Relaxed structures: YScCu2O4

Biaxial strain was applied to YScCu2O4 in the (0001) plane. Positive strain is tensile. The atoms and the rest of the lattice relaxed, so that the only stress is the imposed one.

YScCu2O4 (P-3m1), relaxed in r2SCAN (VASP):
{"group": "P-3m1", "cell": {"a": 3.383, "c": 11.389}, "sites": [["Cu", "2d", "1/3", "2/3", 0.2565], ["O", "2d", "1/3", "2/3", 0.0964], ["O", "2d", "1/3", "2/3", 0.4162], ["Sc", "1b", 0, 0, 0.5], ["Y", "1a", 0, 0, 0]]}

YScCu2O4 (P-3m1), relaxed in PBEsol (VASP):
{"group": "P-3m1", "cell": {"a": 3.367, "c": 11.304}, "sites": [["Cu", "2d", "1/3", "2/3", 0.2567], ["O", "2d", "1/3", "2/3", 0.0963], ["O", "2d", "1/3", "2/3", 0.4166], ["Sc", "1b", 0, 0, 0.5], ["Y", "1a", 0, 0, 0]]}

YScCu2O4 (P-3m1), -1.2% biaxial strain in the (0001) plane, relaxed in r2SCAN (VASP):
{"group": "P-3m1", "cell": {"a": 3.343, "c": 11.471}, "sites": [["Cu", "2d", "1/3", "2/3", 0.2568], ["O", "2d", "1/3", "2/3", 0.0976], ["O", "2d", "1/3", "2/3", 0.4155], ["Sc", "1b", 0, 0, 0.5], ["Y", "1a", 0, 0, 0]]}

YScCu2O4 (P-3m1), -1.2% biaxial strain in the (0001) plane, relaxed in PBEsol (VASP):
{"group": "P-3m1", "cell": {"a": 3.326, "c": 11.389}, "sites": [["Cu", "2d", "1/3", "2/3", 0.2568], ["O", "2d", "1/3", "2/3", 0.0975], ["O", "2d", "1/3", "2/3", 0.4156], ["Sc", "1b", 0, 0, 0.5], ["Y", "1a", 0, 0, 0]]}

YScCu2O4 (P-3m1), -2.4% biaxial strain in the (0001) plane, relaxed in r2SCAN (VASP):
{"group": "P-3m1", "cell": {"a": 3.302, "c": 11.553}, "sites": [["Cu", "2d", "1/3", "2/3", 0.257], ["O", "2d", "1/3", "2/3", 0.0988], ["O", "2d", "1/3", "2/3", 0.4147], ["Sc", "1b", 0, 0, 0.5], ["Y", "1a", 0, 0, 0]]}

YScCu2O4 (P-3m1), -2.4% biaxial strain in the (0001) plane, relaxed in PBEsol (VASP):
{"group": "P-3m1", "cell": {"a": 3.286, "c": 11.473}, "sites": [["Cu", "2d", "1/3", "2/3", 0.2568], ["O", "2d", "1/3", "2/3", 0.0986], ["O", "2d", "1/3", "2/3", 0.4147], ["Sc", "1b", 0, 0, 0.5], ["Y", "1a", 0, 0, 0]]}

YScCu2O4 (P-3m1), -3.6% biaxial strain in the (0001) plane, relaxed in r2SCAN (VASP):
{"group": "P-3m1", "cell": {"a": 3.262, "c": 11.636}, "sites": [["Cu", "2d", "1/3", "2/3", 0.2571], ["O", "2d", "1/3", "2/3", 0.0999], ["O", "2d", "1/3", "2/3", 0.4138], ["Sc", "1b", 0, 0, 0.5], ["Y", "1a", 0, 0, 0]]}

YScCu2O4 (P-3m1), -3.6% biaxial strain in the (0001) plane, relaxed in PBEsol (VASP):
{"group": "P-3m1", "cell": {"a": 3.245, "c": 11.559}, "sites": [["Cu", "2d", "1/3", "2/3", 0.2569], ["O", "2d", "1/3", "2/3", 0.0998], ["O", "2d", "1/3", "2/3", 0.4138], ["Sc", "1b", 0, 0, 0.5], ["Y", "1a", 0, 0, 0]]}

YScCu2O4 (P-3m1), -3.6% biaxial strain in the (0001) plane, other dimensions held, relaxed in r2SCAN (VASP):
{"group": "P-3m1", "cell": {"a": 3.262, "c": 11.388}, "sites": [["Cu", "2d", "1/3", "2/3", 0.2572], ["O", "2d", "1/3", "2/3", 0.0991], ["O", "2d", "1/3", "2/3", 0.4149], ["Sc", "1b", 0, 0, 0.5], ["Y", "1a", 0, 0, 0]]}

YScCu2O4 (P-3m1), -3.6% biaxial strain in the (0001) plane, other dimensions held, relaxed in PBEsol (VASP):
{"group": "P-3m1", "cell": {"a": 3.245, "c": 11.304}, "sites": [["Cu", "2d", "1/3", "2/3", 0.2571], ["O", "2d", "1/3", "2/3", 0.0989], ["O", "2d", "1/3", "2/3", 0.4151], ["Sc", "1b", 0, 0, 0.5], ["Y", "1a", 0, 0, 0]]}
